Relaxed structures from a DFT study of Cr on Be's site in BeO (P63mc)

They can include metastable forms and reference structures, such as a clean host or a free molecule. Learned potentials proposed many of the starting structures, and made any amorphous part.

A periodic cell (Be51CrO52, charge -1, atomic moments summing to 4 μB), relaxed in r2SCAN:
104
Lattice="6.7271 6.991 0 -2.6908 9.3213 0 4.0363 2.3303 8.741" pbc="T T T"
Cr 0.009 1.549 0.064
O -0.001 6.21 1.65
O 1.339 8.545 1.65
O 4.027 13.215 1.65
O 1.343 3.888 1.656
O 4.028 3.873 1.651
O 2.696 6.218 1.65
O 5.369 6.215 1.656
O -1.342 8.546 1.654
O 4.033 8.542 1.655
O 0.003 10.866 1.656
O 2.702 10.877 1.65
O 5.386 10.885 1.655
O 6.724 8.546 2.025
Be 2.679 3.097 2.183
Be 1.347 5.439 2.174
Be 4.033 5.431 2.182
Be -0.003 7.765 2.179
Be 2.688 7.772 2.177
Be -1.338 10.091 2.249
Be 1.349 10.097 2.175
Be 4.05 10.093 2.179
Be 6.725 10.112 2.25
Be 2.688 12.429 2.182
Be 5.378 12.433 2.177
Be 4.033 14.774 2.176
Be 5.368 7.764 2.25
O 2.687 3.103 3.838
O 1.345 5.446 3.82
O 4.031 5.428 3.834
O 0.001 7.761 3.832
O 2.683 7.775 3.827
O 1.353 10.092 3.82
O 4.044 10.095 3.831
O 2.688 12.428 3.83
O 5.379 12.434 3.826
O 4.038 14.765 3.824
O 8.104 7.743 3.895
O 5.342 7.751 3.897
O 6.721 10.141 3.896
Be 1.341 3.9 4.375
Be 4.031 3.88 4.381
Be 2.683 6.222 4.353
Be 5.38 6.209 4.375
Be 1.341 8.543 4.365
Be 4.025 8.543 4.39
Be 6.726 8.547 4.361
Be 0.01 10.863 4.376
Be 2.694 10.863 4.353
Be 5.375 10.887 4.389
Be 4.04 13.214 4.352
Be 6.727 13.204 4.365
Be 5.387 15.526 4.387
O 4.037 3.883 6.032
O 2.669 6.234 5.979
O 5.408 6.218 5.996
O 1.337 8.544 6.011
O 4.03 8.539 6.031
O 9.422 8.522 5.997
O 6.735 8.553 6.027
O 2.689 10.844 5.979
O 5.363 10.885 6.031
O 8.056 10.898 5.996
O 4.061 13.216 5.978
O 6.73 13.211 6.011
O 5.385 15.522 6.026
Be 2.646 3.083 6.532
Be 4.035 5.492 6.525
Be 1.343 10.1 6.545
Be 2.739 12.398 6.516
Be 8.077 12.434 6.546
Be 2.681 7.773 6.561
Be 5.392 7.77 6.558
Be 8.072 7.759 6.558
Be 4.03 10.09 6.565
Be 6.72 10.107 6.558
Be 5.388 12.436 6.561
Be 4.036 14.75 6.55
Be 6.728 14.757 6.559
O 4.033 5.762 8.071
O 9.136 9.938 8.079
O 2.977 12.258 8.062
O 6.724 5.418 8.197
O 8.042 7.709 8.208
O 2.653 7.821 8.206
O 5.411 7.803 8.205
O 4.052 10.051 8.207
O 6.678 10.107 8.204
O 5.446 12.433 8.207
O 8.089 12.437 8.193
O 6.728 14.757 8.209
O 8.061 17.098 8.193
Be 5.381 6.241 8.723
Be 4.042 8.534 8.732
Be 9.379 8.53 8.724
Be 6.73 8.556 8.73
Be 2.715 10.857 8.724
Be 5.369 10.873 8.732
Be 8.043 10.864 8.723
Be 4.065 13.178 8.725
Be 6.755 13.203 8.735
Be 9.422 13.246 8.726
Be 5.366 15.512 8.735
Be 8.059 15.56 8.735

A periodic cell (Be51CrO52, charge +1, atomic moments summing to 2.7 μB), relaxed in r2SCAN:
104
Lattice="6.7271 6.991 0 -2.6908 9.3213 0 4.0363 2.3303 8.741" pbc="T T T"
Be 1.396 3.938 0.015
Be 5.3 6.14 0.015
Be -1.279 8.468 0.013
Be 3.919 8.56 0.014
Be 0.123 10.879 0.019
Be 2.72 10.888 0
Be 5.344 10.944 0.011
Be 1.343 13.191 0.002
Be 4.025 13.229 0
O 0.002 6.213 1.645
O 5.366 6.211 1.647
O -1.341 8.541 1.642
O 1.342 8.548 1.647
O 4.022 8.551 1.648
O 5.381 10.882 1.644
O 4.032 13.216 1.648
O 1.355 3.885 1.652
O 4.034 3.881 1.659
O 2.692 6.216 1.653
O 6.724 8.533 1.665
O 0.018 10.878 1.656
O 2.701 10.884 1.653
Be 2.698 3.107 2.195
Be 1.345 5.446 2.186
Be 4.023 5.429 2.195
Be 0.009 7.763 2.188
Be 2.68 7.769 2.189
Be 5.346 7.755 2.198
Be -1.316 10.085 2.192
Be 1.361 10.094 2.189
Be 4.037 10.103 2.189
Be 6.727 10.125 2.186
Be 2.692 12.432 2.187
Be 5.384 12.439 2.182
Be 4.034 14.763 2.183
O 1.345 5.439 3.827
O 0.001 7.769 3.83
O 2.688 7.768 3.832
O 5.379 7.766 3.829
O 8.073 7.766 3.823
O 1.348 10.097 3.832
O 4.038 10.096 3.829
O 6.724 10.098 3.821
O 5.385 12.43 3.824
O 4.038 14.763 3.823
O 2.699 3.111 3.861
O 4.034 5.422 3.863
O 2.683 12.435 3.858
Be 4.053 13.213 4.349
Be 1.33 3.893 4.355
Be 4.037 3.877 4.358
Be 2.679 6.222 4.362
Be 5.392 6.216 4.359
Be 1.343 8.545 4.366
Be 4.033 8.543 4.365
Be 6.727 8.547 4.36
Be -0.001 10.861 4.358
Be 2.695 10.862 4.355
Be 5.377 10.879 4.361
Be 6.728 13.21 4.362
Be 5.385 15.533 4.362
O 2.686 6.224 6.008
O 5.397 6.218 6.004
O 4.039 8.537 6.013
O 6.725 8.547 6.011
O 9.404 8.526 6.003
O 1.343 8.556 6.019
O 2.697 10.859 6.001
O 5.372 10.881 6.01
O 8.041 10.889 5.996
O 4.068 13.213 5.99
O 6.738 13.215 6.011
O 5.38 15.53 6.011
O 4.034 3.863 6.225
Be 4.04 5.527 6.512
Be 8.054 7.747 6.542
Be 2.683 7.786 6.546
Be 5.388 7.776 6.546
Be 9.298 10.045 6.499
Be 1.342 10.102 6.54
Be 4.046 10.08 6.542
Be 6.698 10.099 6.545
Be 2.809 12.376 6.496
Be 5.414 12.433 6.546
Be 8.068 12.44 6.544
Be 4.048 14.756 6.545
Be 6.729 14.764 6.548
O 2.97 12.322 8.149
O 6.728 5.422 8.206
O 4.037 5.626 8.169
O 8.035 7.727 8.198
O 2.67 7.806 8.201
O 5.391 7.778 8.2
O 9.143 9.997 8.152
O 4.055 10.06 8.194
O 6.672 10.094 8.196
O 5.454 12.431 8.203
O 8.092 12.433 8.203
O 6.733 14.771 8.205
O 8.063 17.148 8.206
Cr 4.042 3.821 8.495
Be 4.045 8.534 8.739
Be 6.713 8.551 8.74
Be 5.374 10.872 8.738

A periodic cell (Be51CrO52, charge +3, atomic moments summing to 0.9 μB), relaxed in r2SCAN:
104
Lattice="6.7271 6.991 0 -2.6908 9.3213 0 4.0363 2.3303 8.741" pbc="T T T"
Be 5.353 6.066 0.049
Be 0.009 6.207 0.007
Be 2.695 6.23 0.007
Be -1.324 8.389 0.047
Be 1.328 8.536 0.006
Be 3.883 8.601 0.045
Be 0.147 10.923 0.045
Be 2.686 10.889 0.005
Be 1.363 13.199 0.005
Be 4.022 13.197 0.005
Be 1.485 3.992 0.051
Be 5.25 10.985 0.05
O 0.001 6.212 1.65
O -1.344 8.536 1.648
O 1.342 8.543 1.648
O 4.027 8.546 1.642
O 6.726 8.539 1.558
O 0.008 10.873 1.647
O 5.378 10.883 1.649
O 1.353 3.889 1.653
O 4.033 3.879 1.659
O 2.694 6.217 1.655
O 5.373 6.207 1.655
O 2.696 10.874 1.651
O 4.032 13.208 1.652
Be 2.702 3.106 2.204
Be 4.015 5.425 2.193
Be 1.347 5.471 2.199
Be 5.276 7.716 2.219
Be 0.018 7.753 2.204
Be 2.665 7.764 2.2
Be -1.245 10.038 2.219
Be 1.371 10.082 2.197
Be 4.025 10.104 2.21
Be 6.724 10.235 2.234
Be 2.696 12.424 2.185
Be 5.379 12.461 2.203
Be 4.037 14.746 2.206
O 1.342 5.439 3.831
O 0 7.767 3.837
O 2.691 7.769 3.833
O 5.385 7.77 3.811
O 8.069 7.769 3.812
O 1.344 10.093 3.831
O 4.035 10.096 3.834
O 6.726 10.097 3.815
O 5.382 12.428 3.834
O 4.04 14.759 3.833
O 2.695 3.108 3.854
O 4.036 5.431 3.861
O 2.686 12.429 3.855
Be 4.04 3.878 4.274
Be 2.668 6.231 4.346
Be 5.406 6.22 4.346
Be 1.334 3.899 4.356
Be 1.341 8.541 4.372
Be 4.028 8.549 4.373
Be 6.728 8.545 4.364
Be 0.005 10.855 4.354
Be 2.688 10.854 4.352
Be 5.367 10.88 4.375
Be 4.053 13.21 4.352
Be 6.723 13.21 4.372
Be 5.387 15.525 4.372
O 2.684 6.222 6.014
O 5.391 6.222 6.01
O 1.343 8.547 6.022
O 4.039 8.539 6.018
O 6.729 8.547 6.008
O 9.411 8.534 6.008
O 2.689 10.864 6.012
O 5.377 10.874 6.018
O 8.06 10.879 6.008
O 4.046 13.206 6.012
O 6.731 13.205 6.023
O 5.379 15.533 6.019
O 4.034 3.89 6.17
Be 4.037 5.504 6.323
Be 2.623 3.069 6.398
Be 2.756 12.39 6.4
Be 2.685 7.789 6.542
Be 5.388 7.787 6.541
Be 8.058 7.752 6.54
Be 1.341 10.083 6.537
Be 4.045 10.083 6.541
Be 6.707 10.094 6.538
Be 5.401 12.423 6.539
Be 8.059 12.436 6.535
Be 4.052 14.76 6.535
Be 6.728 14.758 6.545
O 6.725 5.428 8.212
O 4.042 5.56 8.231
O 2.683 7.782 8.206
O 5.395 7.779 8.204
O 8.062 7.754 8.207
O 9.336 10.023 8.175
O 4.038 10.082 8.202
O 6.715 10.099 8.2
O 2.768 12.357 8.176
O 5.394 12.423 8.205
O 8.081 12.425 8.21
O 6.726 14.756 8.21
O 8.065 17.09 8.213
Cr 4.032 3.909 8.551

A periodic cell (Be51CrO52, charge +3, net moment 1 μB), relaxed in HSE06:
104
Lattice="6.7271 6.991 0 -2.6908 9.3213 0 4.0363 2.3303 8.741" pbc="T T T"
Be 5.356 6.065 0.049
Be 0.01 6.207 0.007
Be 2.695 6.23 0.007
Be -1.326 8.389 0.048
Be 1.328 8.536 0.005
Be 3.881 8.604 0.046
Be 0.149 10.925 0.046
Be 2.684 10.888 0.004
Be 1.364 13.2 0.006
Be 4.022 13.196 0.005
Be 1.488 3.991 0.054
Be 5.247 10.984 0.054
O 0.001 6.212 1.649
O -1.343 8.534 1.649
O 1.341 8.543 1.647
O 4.025 8.547 1.643
O 6.726 8.535 1.554
O 0.009 10.875 1.648
O 2.695 10.875 1.65
O 1.355 3.891 1.656
O 4.033 3.88 1.66
O 2.694 6.217 1.654
O 5.372 6.205 1.656
O 5.376 10.885 1.652
O 4.032 13.208 1.652
Be 2.702 3.107 2.205
Be 4.015 5.425 2.194
Be 1.347 5.47 2.2
Be 5.271 7.713 2.221
Be 0.018 7.752 2.203
Be 2.665 7.764 2.199
Be -1.241 10.034 2.221
Be 1.371 10.083 2.197
Be 4.024 10.106 2.211
Be 6.724 10.242 2.236
Be 2.697 12.424 2.185
Be 5.378 12.46 2.203
Be 4.037 14.745 2.206
O 1.342 5.44 3.832
O 0 7.767 3.837
O 2.69 7.769 3.832
O 5.384 7.77 3.812
O 8.07 7.768 3.813
O 1.345 10.093 3.83
O 4.036 10.096 3.835
O 6.726 10.098 3.817
O 5.382 12.429 3.835
O 4.04 14.759 3.833
O 2.694 3.107 3.853
O 4.036 5.432 3.86
O 2.688 12.428 3.852
Be 4.04 3.877 4.272
Be 2.668 6.231 4.346
Be 5.406 6.221 4.346
Be 1.335 3.9 4.357
Be 1.341 8.541 4.371
Be 4.028 8.548 4.373
Be 6.728 8.546 4.364
Be 0.006 10.855 4.354
Be 2.689 10.855 4.352
Be 5.368 10.881 4.375
Be 4.052 13.21 4.353
Be 6.723 13.21 4.372
Be 5.388 15.525 4.372
O 2.682 6.222 6.012
O 5.392 6.222 6.008
O 1.343 8.546 6.021
O 4.039 8.539 6.018
O 6.729 8.546 6.009
O 9.412 8.532 6.007
O 2.689 10.863 6.011
O 5.377 10.874 6.018
O 8.061 10.879 6.008
O 4.045 13.208 6.011
O 6.729 13.206 6.022
O 5.38 15.534 6.019
O 4.034 3.889 6.151
Be 4.036 5.496 6.31
Be 2.631 3.072 6.393
Be 2.748 12.393 6.394
Be 2.685 7.787 6.542
Be 5.387 7.786 6.541
Be 8.06 7.754 6.541
Be 1.342 10.082 6.537
Be 4.045 10.084 6.54
Be 6.708 10.095 6.537
Be 5.398 12.423 6.539
Be 8.059 12.437 6.534
Be 4.052 14.761 6.534
Be 6.728 14.758 6.547
O 6.727 5.43 8.212
O 4.041 5.538 8.241
O 2.684 7.781 8.206
O 5.395 7.778 8.204
O 8.063 7.754 8.207
O 9.355 10.032 8.178
O 4.037 10.082 8.202
O 6.714 10.099 8.2
O 2.748 12.367 8.178
O 5.393 12.423 8.205
O 8.078 12.426 8.21
O 6.726 14.756 8.211
O 8.066 17.086 8.213
Cr 4.032 3.907 8.57

A periodic cell (Be51CrO52, charge +2, net moment 2 μB), relaxed in HSE06:
104
Lattice="6.7271 6.991 0 -2.6908 9.3213 0 4.0363 2.3303 8.741" pbc="T T T"
Be 1.434 3.969 0.032
Be 5.341 6.098 0.033
Be 0.009 6.21 0.002
Be 2.69 6.224 0.004
Be -1.314 8.425 0.03
Be 1.336 8.538 0.002
Be 3.917 8.577 0.03
Be 0.121 10.899 0.033
Be 2.699 10.885 0.003
Be 5.302 10.967 0.03
Be 1.352 13.194 0.003
Be 4.024 13.206 0.003
O 0.002 6.213 1.646
O -1.344 8.537 1.644
O 1.343 8.544 1.646
O 4.029 8.547 1.645
O 6.727 8.544 1.617
O 5.38 10.883 1.644
O 1.354 3.888 1.65
O 4.034 3.88 1.657
O 2.694 6.216 1.652
O 5.373 6.207 1.65
O 0.008 10.876 1.65
O 2.696 10.878 1.65
O 4.032 13.208 1.65
Be 2.699 3.108 2.197
Be 4.022 5.429 2.193
Be 1.346 5.455 2.192
Be 5.326 7.74 2.206
Be 0.013 7.757 2.195
Be 2.676 7.766 2.193
Be -1.293 10.064 2.205
Be 1.363 10.088 2.191
Be 4.031 10.104 2.197
Be 6.726 10.161 2.205
Be 2.694 12.427 2.186
Be 5.383 12.445 2.192
Be 4.037 14.749 2.196
O 1.344 5.439 3.829
O 0 7.767 3.833
O 2.691 7.768 3.831
O 5.384 7.768 3.819
O 8.071 7.767 3.819
O 1.346 10.094 3.829
O 4.038 10.097 3.83
O 6.727 10.097 3.819
O 5.383 12.428 3.83
O 4.039 14.76 3.829
O 2.698 3.11 3.855
O 4.037 5.428 3.856
O 2.685 12.431 3.855
Be 4.039 3.882 4.307
Be 1.334 3.896 4.354
Be 2.677 6.225 4.354
Be 5.397 6.218 4.355
Be 1.343 8.541 4.366
Be 4.032 8.546 4.366
Be 6.728 8.546 4.364
Be 0.003 10.858 4.354
Be 2.691 10.858 4.353
Be 5.375 10.878 4.365
Be 4.052 13.21 4.353
Be 6.726 13.209 4.366
Be 5.386 15.529 4.366
O 2.683 6.226 6.007
O 5.395 6.224 6.004
O 1.342 8.549 6.018
O 4.04 8.54 6.014
O 6.73 8.548 6.01
O 9.411 8.531 6.004
O 2.692 10.861 6.006
O 5.378 10.876 6.014
O 8.058 10.88 6.004
O 4.051 13.207 6.006
O 6.732 13.208 6.018
O 5.38 15.532 6.015
O 4.036 3.884 6.196
Be 2.617 3.065 6.448
Be 4.038 5.522 6.45
Be 2.764 12.386 6.449
Be 2.684 7.787 6.541
Be 5.39 7.784 6.54
Be 8.06 7.751 6.541
Be 1.342 10.088 6.537
Be 4.046 10.083 6.539
Be 6.709 10.097 6.54
Be 5.403 12.426 6.541
Be 8.066 12.437 6.537
Be 4.048 14.76 6.537
Be 6.728 14.759 6.547
O 6.722 5.426 8.209
O 4.04 5.59 8.17
O 8.055 7.744 8.204
O 2.679 7.794 8.202
O 5.394 7.783 8.201
O 9.283 10.021 8.169
O 4.044 10.079 8.198
O 6.707 10.097 8.199
O 2.823 12.354 8.171
O 5.411 12.425 8.203
O 8.087 12.426 8.207
O 6.727 14.759 8.207
O 8.065 17.102 8.208
Cr 4.034 3.883 8.535

A periodic cell (Be51CrO52, charge +1, net moment 3 μB), relaxed in HSE06:
104
Lattice="6.7271 6.991 0 -2.6908 9.3213 0 4.0363 2.3303 8.741" pbc="T T T"
Be 1.395 3.938 0.012
Be 5.302 6.142 0.014
Be 2.678 6.221 -0.001
Be -1.283 8.472 0.011
Be 3.914 8.558 0.014
Be 0.126 10.88 0.019
Be 2.722 10.891 0.002
Be 5.345 10.943 0.008
Be 1.342 13.19 0.003
Be 4.027 13.227 0.001
O 0.002 6.212 1.645
O 5.367 6.21 1.649
O -1.34 8.542 1.641
O 1.34 8.549 1.649
O 6.726 8.528 1.649
O 4.02 8.55 1.649
O 5.382 10.881 1.643
O 4.033 13.213 1.649
O 1.354 3.882 1.651
O 4.036 3.882 1.66
O 2.692 6.215 1.653
O 0.016 10.879 1.657
O 2.7 10.886 1.655
Be 2.698 3.108 2.194
Be 1.345 5.444 2.185
Be 4.024 5.43 2.195
Be 0.008 7.763 2.189
Be 2.678 7.768 2.19
Be 5.349 7.758 2.193
Be -1.317 10.085 2.194
Be 1.36 10.096 2.19
Be 4.036 10.104 2.187
Be 6.726 10.117 2.183
Be 2.693 12.433 2.189
Be 5.385 12.437 2.183
Be 4.036 14.76 2.182
O 1.344 5.44 3.826
O 0.001 7.77 3.831
O 2.689 7.768 3.833
O 5.378 7.766 3.824
O 8.074 7.768 3.825
O 1.348 10.097 3.832
O 4.039 10.098 3.829
O 6.725 10.096 3.818
O 5.385 12.43 3.825
O 4.039 14.764 3.823
O 2.699 3.111 3.861
O 4.035 5.423 3.863
O 2.685 12.434 3.861
Be 1.329 3.893 4.353
Be 4.037 3.878 4.35
Be 2.679 6.221 4.36
Be 5.393 6.217 4.359
Be 1.344 8.545 4.366
Be 4.034 8.544 4.364
Be 6.725 8.545 4.36
Be 0 10.862 4.359
Be 2.694 10.862 4.358
Be 5.379 10.878 4.36
Be 4.054 13.214 4.352
Be 6.729 13.21 4.362
Be 5.385 15.534 4.363
O 2.683 6.227 6.006
O 5.395 6.22 6.004
O 4.039 8.537 6.012
O 6.726 8.548 6.01
O 9.403 8.529 6.003
O 1.342 8.556 6.019
O 2.698 10.858 6.004
O 5.374 10.88 6.01
O 8.042 10.887 5.993
O 4.068 13.213 5.994
O 6.738 13.215 6.011
O 5.381 15.532 6.012
O 4.036 3.865 6.233
Be 4.038 5.527 6.511
Be 8.054 7.749 6.545
Be 2.682 7.788 6.548
Be 5.389 7.777 6.546
Be 9.302 10.048 6.504
Be 1.34 10.103 6.541
Be 4.047 10.08 6.543
Be 6.7 10.099 6.546
Be 2.807 12.376 6.505
Be 5.414 12.431 6.547
Be 8.069 12.438 6.543
Be 4.048 14.758 6.543
Be 6.73 14.765 6.55
O 6.729 5.423 8.203
O 4.041 5.623 8.166
O 8.036 7.725 8.202
O 2.672 7.805 8.202
O 5.394 7.779 8.2
O 9.137 9.995 8.154
O 4.052 10.061 8.196
O 6.665 10.097 8.199
O 2.969 12.328 8.156
O 5.457 12.433 8.204
O 8.09 12.432 8.201
O 6.733 14.773 8.207
O 8.062 17.142 8.206
Cr 4.038 3.816 8.483
Be 4.045 8.535 8.739
Be 5.368 10.875 8.74

A periodic cell (Be51CrO52, net moment 4 μB), relaxed in HSE06:
104
Lattice="6.7271 6.991 0 -2.6908 9.3213 0 4.0363 2.3303 8.741" pbc="T T T"
Be 1.373 3.953 0
Be 2.695 6.228 -0.001
Be 5.316 6.157 0.001
Be 0.08 10.85 0.001
Be 2.723 10.879 0.002
Be 1.33 13.175 0.004
Be 4.015 13.232 0.002
O -1.344 8.539 1.649
O 4.029 8.547 1.65
O 1.352 3.887 1.658
O 4.032 3.875 1.663
O 0.001 6.21 1.651
O 2.697 6.217 1.659
O 5.368 6.208 1.658
O 1.339 8.546 1.651
O 0.007 10.873 1.658
O 2.699 10.881 1.658
O 5.382 10.885 1.65
O 4.026 13.211 1.658
O 6.726 8.544 1.767
Be 2.691 3.104 2.194
Be 1.347 5.442 2.185
Be 4.03 5.428 2.197
Be 0.001 7.764 2.185
Be 2.686 7.771 2.185
Be 5.365 7.762 2.208
Be -1.334 10.088 2.208
Be 1.352 10.095 2.185
Be 4.042 10.1 2.182
Be 6.726 10.114 2.208
Be 2.687 12.43 2.196
Be 5.38 12.435 2.185
Be 4.033 14.763 2.182
O 1.343 5.442 3.829
O 0 7.766 3.833
O 2.689 7.771 3.831
O 5.371 7.763 3.848
O 8.078 7.76 3.847
O 1.347 10.094 3.828
O 4.04 10.096 3.831
O 6.725 10.109 3.848
O 5.382 12.43 3.831
O 4.038 14.762 3.828
O 2.697 3.11 3.863
O 4.034 5.423 3.864
O 2.681 12.433 3.863
Be 1.336 3.894 4.367
Be 4.034 3.881 4.399
Be 2.68 6.222 4.362
Be 5.39 6.216 4.368
Be 1.342 8.544 4.366
Be 4.033 8.543 4.373
Be 6.727 8.546 4.367
Be 0.001 10.862 4.367
Be 2.692 10.861 4.361
Be 5.377 10.879 4.372
Be 4.046 13.212 4.361
Be 6.727 13.207 4.366
Be 5.383 15.53 4.371
O 2.674 6.236 5.996
O 5.404 6.228 6.001
O 1.336 8.549 6.013
O 4.037 8.537 6.019
O 9.408 8.52 5.999
O 6.732 8.552 6.018
O 2.692 10.848 5.996
O 5.371 10.879 6.019
O 8.048 10.889 6
O 4.062 13.209 5.996
O 6.734 13.21 6.013
O 5.381 15.525 6.017
O 4.035 3.883 6.193
Be 4.037 5.549 6.539
Be 9.32 10.043 6.54
Be 1.338 10.097 6.549
Be 2.786 12.371 6.537
Be 8.075 12.436 6.548
Be 8.061 7.747 6.556
Be 2.677 7.788 6.557
Be 5.394 7.781 6.557
Be 4.04 10.081 6.557
Be 6.708 10.103 6.557
Be 5.404 12.43 6.557
Be 4.039 14.752 6.55
Be 6.726 14.759 6.555
O 4.038 5.776 8.13
O 9.123 9.929 8.131
O 2.985 12.258 8.129
O 6.716 5.414 8.202
O 8.034 7.7 8.207
O 2.65 7.833 8.206
O 5.417 7.811 8.206
O 4.056 10.045 8.203
O 6.67 10.105 8.204
O 5.457 12.43 8.207
O 8.097 12.432 8.2
O 6.725 14.759 8.209
O 8.056 17.11 8.201
Cr 4.036 3.883 8.569
Be 4.045 8.534 8.737
Be 2.737 10.816 8.737
Be 5.366 10.871 8.737
Be 7.997 10.864 8.738
Be 9.399 13.288 8.738

A periodic cell (Be51CrO52, charge -1, net moment 5 μB), relaxed in HSE06:
104
Lattice="6.7271 6.991 0 -2.6908 9.3213 0 4.0363 2.3303 8.741" pbc="T T T"
Cr 0.009 1.552 0.055
O 4.03 3.874 1.65
O -0.001 6.212 1.648
O 1.34 8.544 1.648
O 4.029 13.215 1.65
O 1.343 3.888 1.658
O 2.693 6.218 1.651
O 5.369 6.214 1.659
O -1.341 8.544 1.655
O 4.031 8.543 1.656
O 0.004 10.865 1.659
O 2.702 10.876 1.651
O 5.386 10.885 1.657
O 6.724 8.546 2.032
Be 2.681 3.098 2.181
Be 1.345 5.439 2.176
Be 4.032 5.431 2.182
Be -0.002 7.766 2.179
Be 2.689 7.772 2.178
Be 1.35 10.096 2.176
Be 4.049 10.095 2.179
Be 2.688 12.429 2.181
Be 5.379 12.433 2.178
Be 4.033 14.773 2.175
Be 5.367 7.764 2.253
Be -1.339 10.09 2.252
Be 6.725 10.111 2.254
O 2.685 3.102 3.837
O 1.345 5.446 3.821
O 4.03 5.428 3.834
O 0.002 7.761 3.832
O 2.684 7.773 3.828
O 1.354 10.092 3.821
O 4.044 10.094 3.833
O 2.69 12.427 3.829
O 5.38 12.435 3.827
O 4.038 14.765 3.823
O 5.34 7.749 3.898
O 8.107 7.741 3.896
O 6.721 10.144 3.899
Be 1.342 3.901 4.377
Be 4.031 3.879 4.377
Be 2.684 6.221 4.354
Be 5.38 6.207 4.376
Be 1.342 8.543 4.364
Be 4.024 8.542 4.39
Be 6.726 8.547 4.354
Be 0.011 10.864 4.375
Be 2.694 10.864 4.353
Be 5.373 10.889 4.39
Be 4.04 13.214 4.352
Be 6.728 13.205 4.364
Be 5.387 15.524 4.385
O 4.036 3.883 6.026
O 2.671 6.233 5.981
O 5.407 6.218 5.997
O 1.337 8.544 6.01
O 4.03 8.541 6.031
O 9.422 8.523 5.996
O 6.733 8.552 6.021
O 2.688 10.846 5.979
O 5.364 10.883 6.031
O 8.057 10.898 5.998
O 4.059 13.215 5.978
O 6.729 13.209 6.01
O 5.384 15.522 6.024
Be 2.646 3.083 6.534
Be 4.036 5.49 6.529
Be 1.342 10.099 6.544
Be 2.738 12.399 6.52
Be 8.078 12.435 6.545
Be 4.036 14.75 6.548
Be 2.68 7.774 6.56
Be 5.392 7.77 6.557
Be 8.071 7.759 6.555
Be 4.029 10.092 6.565
Be 6.721 10.106 6.556
Be 5.387 12.435 6.56
Be 6.727 14.756 6.556
O 4.033 5.761 8.077
O 9.137 9.938 8.082
O 2.975 12.262 8.067
O 6.724 5.419 8.194
O 8.044 7.71 8.205
O 2.653 7.82 8.206
O 5.415 7.805 8.205
O 4.051 10.049 8.207
O 6.677 10.108 8.204
O 5.446 12.435 8.207
O 8.087 12.437 8.192
O 6.728 14.758 8.206
O 8.061 17.098 8.192
Be 5.381 6.246 8.724
Be 4.043 8.533 8.731
Be 9.377 8.528 8.725
Be 6.732 8.557 8.73
Be 2.717 10.857 8.723
Be 5.368 10.873 8.73
Be 8.041 10.861 8.723
Be 4.068 13.179 8.725
Be 6.755 13.205 8.736
Be 9.421 13.248 8.726
Be 5.366 15.512 8.734
Be 8.058 15.56 8.736

A periodic cell (Be51CrO52, charge -2, net moment 4 μB), relaxed in HSE06:
104
Lattice="6.7271 6.991 0 -2.6908 9.3213 0 4.0363 2.3303 8.741" pbc="T T T"
Cr 0.07 1.616 0.066
Be 1.309 3.532 0.093
Be -0.385 11.051 0.117
O 0 6.22 1.65
O 1.346 8.543 1.646
O 4.031 8.546 1.65
O -1.34 8.551 1.649
O 1.357 3.921 1.74
O 4.039 3.878 1.655
O 2.7 6.224 1.653
O 5.371 6.214 1.655
O 0.032 10.869 1.734
O 2.713 10.878 1.651
O 5.393 10.889 1.651
O 4.035 13.218 1.65
O 6.687 8.525 2.031
Be 2.687 3.106 2.213
Be 4.031 5.431 2.176
Be 1.35 5.454 2.175
Be 0.002 7.773 2.167
Be 2.688 7.775 2.166
Be -1.341 10.112 2.241
Be 1.361 10.096 2.164
Be 4.057 10.098 2.17
Be 6.742 10.102 2.243
Be 2.693 12.427 2.175
Be 5.39 12.435 2.173
Be 4.038 14.777 2.17
Be 5.348 7.755 2.258
O 4.032 5.429 3.831
O 1.343 5.459 3.831
O 0.004 7.767 3.825
O 2.686 7.777 3.821
O 1.363 10.087 3.826
O 4.051 10.092 3.825
O 2.696 12.426 3.827
O 5.385 12.434 3.823
O 4.042 14.767 3.818
O 2.696 3.109 3.862
O 5.333 7.743 3.9
O 8.104 7.747 3.894
O 6.724 10.138 3.9
Be 2.68 6.227 4.347
Be 2.7 10.858 4.346
Be 1.343 3.906 4.378
Be 4.038 3.881 4.381
Be 5.382 6.206 4.379
Be 1.345 8.545 4.362
Be 4.024 8.541 4.393
Be 6.723 8.544 4.359
Be 0.017 10.864 4.373
Be 5.38 10.886 4.389
Be 4.048 13.213 4.353
Be 6.728 13.211 4.368
Be 5.393 15.531 4.378
O 4.04 3.885 6.018
O 2.661 6.24 5.96
O 5.41 6.212 5.988
O 1.34 8.545 6.007
O 4.028 8.538 6.025
O 6.736 8.547 6.017
O 9.428 8.529 5.998
O 2.692 10.835 5.963
O 5.366 10.873 6.021
O 8.059 10.898 6.002
O 4.061 13.213 5.969
O 6.728 13.214 6.005
O 5.399 15.531 6.006
Be 2.658 3.092 6.539
Be 4.029 5.499 6.508
Be 1.348 10.099 6.542
Be 2.744 12.391 6.506
Be 8.072 12.44 6.546
Be 4.054 14.754 6.546
Be 2.684 7.774 6.56
Be 5.392 7.756 6.597
Be 8.073 7.763 6.555
Be 4.036 10.087 6.568
Be 6.719 10.099 6.563
Be 5.382 12.43 6.6
Be 6.729 14.755 6.556
O 3.962 5.776 8.026
O 2.939 12.21 8.031
O 6.811 5.465 8.143
O 9.187 9.967 8.098
O 8.066 7.726 8.2
O 2.647 7.835 8.203
O 5.409 7.827 8.195
O 4.057 10.042 8.204
O 6.699 10.095 8.203
O 5.493 12.387 8.181
O 8.088 12.44 8.19
O 6.745 14.76 8.201
O 8.06 17.094 8.19
Be 4.073 8.515 8.72
Be 6.713 8.533 8.719
Be 9.382 8.538 8.718
Be 2.73 10.837 8.709
Be 5.376 10.896 8.711
Be 8.044 10.863 8.712
Be 6.722 13.188 8.72
Be 9.4 13.267 8.711
Be 5.387 15.519 8.725
Be 8.059 15.561 8.733
